Orthorhombic Ir3AgCu2Al2 from first principles

This crystal was modelled from Pt3AgCu2Al2 (Pmmm; itself made from Pt2CuAl by substitution) by replacing Pt by Ir.

Our DFT code relaxed the cell in r2SCAN, with our DFT code's soft PAW datasets, plane waves to 500 eV, Gaussian smearing of 0.1 eV. A copy was also relaxed with the hybrid HSE06 (our DFT code) and PBEsol (our DFT code).

Computing times, on virtual CPUs of a shared AMD EPYC server
Method | k-points | One run
r2SCAN (our DFT code) | 10×10×5 | 1.8 min on 1 CPU
r2SCAN (VASP) | 10×10×5 | not given
PBEsol (our DFT code) | 10×10×5 | 66 s on 1 CPU
rMGGAC (VASP) | 10×10×5 | not given
r2SCAN+rVV10 (our DFT code) | 10×10×5 | 54 s on 1 CPU
HSE06 (our DFT code) | 8×8×4 | 76 s on 4 CPUs
One run is the wall time to compute the 8-atom cell from scratch, at fixed geometry with those k-points, plus any analysis of its bands, orbitals and charges, which differs between methods.

The cell's proportions changed by 29% as it relaxed. HSE06 tends to make a metal's bands too wide and its moments too large, so a GGA is often nearer to measurement. The density of states is a broadened average over interpolated bands, and can be 20% or more from the value at the Fermi level itself.

data_Ir3AgCu2Al2
_symmetry_space_group_name_H-M 'Pmmm'
_symmetry_Int_Tables_number 47
_cell_length_a 4.199
_cell_length_b 4.261
_cell_length_c 6.038
_cell_angle_alpha 90
_cell_angle_beta 90
_cell_angle_gamma 90
loop_
_atom_site_label
_atom_site_fract_x
_atom_site_fract_y
_atom_site_fract_z
Al1 0 0 0.2379
Cu1 0.5 0.5 0.2456
Ag1 0 0.5 0.5
Ir1 0 0.5 0
Ir2 0.5 0 0
Ir3 0.5 0 0.5

Formation energy (eV/atom): r2SCAN gives −0.332, HSE06 gives −0.370, PBEsol gives −0.292
Volume per atom (Å³): r2SCAN gives 13.51, HSE06 gives 13.53, PBEsol gives 13.37
Bulk modulus (GPa): r2SCAN gives 216, HSE06 gives 208, PBEsol gives 220
Density of states at E_F (states/eV per atom): r2SCAN gives 0.42, HSE06 gives 0.33, PBEsol gives 0.43
Shear modulus (GPa): r2SCAN gives 87, HSE06 gives 91, PBEsol gives 85
Debye temperature from elasticity (K): r2SCAN gives 358, HSE06 gives 365, PBEsol gives 353

It has no band gap in r2SCAN, and the states at the Fermi level are mainly Ir d and Cu d. It has none in HSE06 either.

At 0 K, PBEsol finds no imaginary vibration at the zone centre.